Crystal record: HfMoSn2Se8 (C2/m)

The starting structure is that of SnSe2 (P-3m1), with 1/4 of the Sn replaced by Mo and 1/4 of the Sn replaced by Hf in one ordered arrangement.

The geometry is from r2SCAN+rVV10 (our DFT code, 500 eV cutoff) under symmetry constraints. Single-point runs followed with the hybrid HSE06 (our DFT code). Values from rVV10 (our DFT code) follow a separate relaxation.

Computing times, on virtual CPUs of a shared AMD EPYC server
Method | k-points | One run
r2SCAN+rVV10 (our DFT code) | 5×5×4 | 2 min on 2 CPUs
r2SCAN+rVV10 (VASP) | 5×5×4 | not given
rVV10 (our DFT code) | 5×5×4 | 84 s on 2 CPUs
r2SCAN (our DFT code) | 5×5×4 | 62 s on 2 CPUs
OFR2 (VASP) | 5×5×4 | not given
HSE12s (our DFT code) | 3×3×3 | 92 s on 4 CPUs
HSE06 (our DFT code) | 5×5×4 | 76 s on 16 CPUs
PBEsol+DMFT (w2dynamics) | 6×6×6 | not given
One run is the wall time to compute the 12-atom cell from scratch, at fixed geometry with those k-points, plus any analysis of its bands, orbitals and charges, which differs between methods. DMFT's k-points and times are for primitive cells, which can have fewer atoms, and one run covers its bands and all the iterations of its loop.

r2SCAN+rVV10 tends to overstate a metal's moments. HSE06 tends to make a metal's bands too wide and its moments too large, so a GGA is often nearer to measurement. The density of states is a broadened average over interpolated bands, and can be 20% or more from the value at the Fermi level itself. Bulk HfMoSn2Se8 was computed with parallel spins. At its relaxed geometry under rVV10, the lower of two antiparallel starts ends about 25 meV per magnetic atom lower, so the moment, gap and stability given are not the ground state's. That test may not hold for r2SCAN+rVV10, which finds much larger moments.

The crystal is monoclinic, C2/m (No. 12), with a = 12.082 Å, b = 7.420 Å, c = 8.977 Å, β = 131.7°. Its sites are Se 4i (0.7178, 0, 0.184), 8j (0.0458, 0.242, 0.338), 4i (0.2091, 0, 0.180); Mo 2c (0, 0, 1/2); Sn 4e (1/4, 1/4, 0); Hf 2d (0, 1/2, 1/2).

Property | r2SCAN+rVV10 | HSE06 | rVV10
Formation energy (eV/atom) | −0.672 | n/a | −0.509
Spin moment per atom (μB) | 0.16 | 0.16 | 0.10
Volume per atom (Å³) | 25.03 | n/a | 25.77
Density of states within 0.4 eV of E_F (states/eV per atom) | 0.37 | 0.19 | 0.49
Highest phonon at Γ (cm⁻¹) | n/a | n/a | 209

It has no band gap in r2SCAN+rVV10, and the states at the Fermi level are mainly Se p and Mo d. It has none in HSE06 either. Dynamical mean-field theory (PBEsol+DMFT in w2dynamics; U = 3.2 eV and J = 0.53 eV on Mo d; a static U of 3 eV on Se p) describes the paramagnet at 600 K. Such results depend on U and J, and some true Mott insulators stay metals. The paramagnet is a metal whose quasiparticles are damped, so its mass enhancement is rough. It has a mass enhancement of 1.9 and unscreened d moments of up to 1.3 μB.

At 0 K, rVV10 finds it unstable in this magnetic order.